Relaxed structures: La3In2Ge

Films of La3In2Ge with (10-10) faces were cut to different thicknesses. Each has the bulk's composition, and bare surfaces. Indices refer to the conventional cell of the ordered crystal (P-3m1). The in-plane lattice was held at the bulk's, and all atoms relaxed.

La3In2Ge (P-3m1), relaxed in PBEsol (VASP):
{"group": "P-3m1", "cell": {"a": 5.377, "c": 6.67}, "sites": [["Ge", "1b", 0, 0, 0.5], ["In", "2d", "1/3", "2/3", 0.8685], ["La", "1a", 0, 0, 0], ["La", "2d", "1/3", "2/3", 0.3748]]}

The (10-10) surface of La3In2Ge (P-3m1), 4.7 Å film, relaxed in r2SCAN (VASP):
6
Lattice="5.4521 0 0 0 6.7963 0 0 0 16.1043" pbc="T T F"
La 0 2.658 6.614
In 0 6.029 6.569
La 2.726 0 8.052
Ge 2.726 3.398 8.052
In 0 0.767 9.535
La 0 4.139 9.49

The (10-10) surface of La3In2Ge (P-3m1), 4.7 Å film, relaxed in PBEsol (VASP):
6
Lattice="5.3772 0 0 0 6.67 0 0 0 16.1043" pbc="T T F"
In 0 5.893 6.569
La 0 2.585 6.682
La 2.689 0 8.052
Ge 2.689 3.335 8.052
La 0 4.085 9.423
In 0 0.777 9.535

The (10-10) surface of La3In2Ge (P-3m1), 9.3 Å film, relaxed in r2SCAN (VASP):
12
Lattice="5.4521 0 0 0 6.7963 0 0 0 20.7606" pbc="T T F"
In 0 6.017 6.525
La 0 2.715 6.633
Ge 2.726 3.203 7.943
La 2.726 6.502 7.971
In 0 0.833 9.502
La 0 4.242 9.729
La 2.726 2.555 11.031
In 2.726 5.963 11.259
La 0 0.295 12.79
Ge 0 3.593 12.817
La 2.726 4.081 14.128
In 2.726 0.78 14.235

The (10-10) surface of La3In2Ge (P-3m1), 9.3 Å film, relaxed in PBEsol (VASP):
12
Lattice="5.3772 0 0 0 6.67 0 0 0 20.7606" pbc="T T F"
In 0 5.806 6.57
La 0 2.57 6.69
Ge 2.689 3.147 7.951
La 2.689 6.36 8.016
In 0 0.835 9.525
La 0 4.175 9.748
La 2.689 2.495 11.013
In 2.689 5.835 11.236
La 0 0.31 12.744
Ge 0 3.524 12.809
La 2.689 4.1 14.07
In 2.689 0.864 14.19

The (10-10) surface of La3In2Ge (P-3m1), 14.0 Å film, relaxed in r2SCAN (VASP):
18
Lattice="5.4521 0 0 0 6.7963 0 0 0 25.417" pbc="T T F"
In 0 5.989 6.468
La 0 2.653 6.589
Ge 2.726 3.174 7.941
La 2.726 6.498 7.899
In 0 0.806 9.465
La 0 4.208 9.634
La 2.726 2.554 11.128
In 2.726 5.928 11.106
La 0 0 12.709
Ge 0 3.398 12.709
In 2.726 0.868 14.311
La 2.726 4.242 14.289
La 0 2.588 15.783
In 0 5.99 15.952
La 2.726 0.298 17.518
Ge 2.726 3.623 17.476
La 0 4.144 18.828
In 0 0.808 18.949

The (10-10) surface of La3In2Ge (P-3m1), 14.0 Å film, relaxed in PBEsol (VASP):
18
Lattice="5.3772 0 0 0 6.67 0 0 0 25.417" pbc="T T F"
In 0 5.778 6.556
La 0 2.522 6.662
Ge 2.689 3.126 7.967
La 2.689 6.393 7.978
In 0 0.79 9.523
La 0 4.12 9.666
La 2.689 2.485 11.136
In 2.689 5.787 11.129
La 0 0 12.709
Ge 0 3.335 12.709
In 2.689 0.883 14.288
La 2.689 4.185 14.281
La 0 2.55 15.751
In 0 5.88 15.894
La 2.689 0.278 17.439
Ge 2.689 3.544 17.45
La 0 4.148 18.755
In 0 0.892 18.861

The (10-10) surface of La3In2Ge (P-3m1), 18.6 Å film, relaxed in r2SCAN (VASP):
24
Lattice="5.4521 0 0 0 6.7963 0 0 0 30.0734" pbc="T T F"
In 0 6.025 6.392
La 0 2.68 6.529
La 2.726 6.4 7.849
Ge 2.726 3.153 7.859
In 0 0.854 9.355
La 0 4.27 9.691
La 2.726 2.553 10.948
In 2.726 5.957 11.084
La 0 0.31 12.622
Ge 0 3.504 12.711
La 2.726 4.231 14.099
In 2.726 0.896 14.351
In 0 5.901 15.722
La 0 2.565 15.974
Ge 2.726 3.292 17.362
La 2.726 6.487 17.451
In 0 0.839 18.989
La 0 4.244 19.126
La 2.726 2.526 20.382
In 2.726 5.943 20.719
La 0 0.396 22.225
Ge 0 3.644 22.214
La 2.726 4.116 23.544
In 2.726 0.772 23.681

The (10-10) surface of La3In2Ge (P-3m1), 18.6 Å film, relaxed in PBEsol (VASP):
24
Lattice="5.3772 0 0 0 6.67 0 0 0 30.0734" pbc="T T F"
In 0 5.762 6.54
La 0 2.51 6.646
Ge 2.689 3.081 7.944
La 2.689 6.303 7.974
In 0 0.801 9.47
La 0 4.142 9.737
La 2.689 2.471 11.038
In 2.689 5.798 11.151
La 0 0.253 12.669
Ge 0 3.422 12.74
La 2.689 4.168 14.139
In 2.689 0.892 14.348
In 0 5.778 15.726
La 0 2.502 15.934
Ge 2.689 3.248 17.333
La 2.689 6.417 17.404
In 0 0.872 18.922
La 0 4.199 19.035
La 2.689 2.528 20.337
In 2.689 5.869 20.604
La 0 0.367 22.099
Ge 0 3.589 22.129
La 2.689 4.16 23.427
In 2.689 0.908 23.533
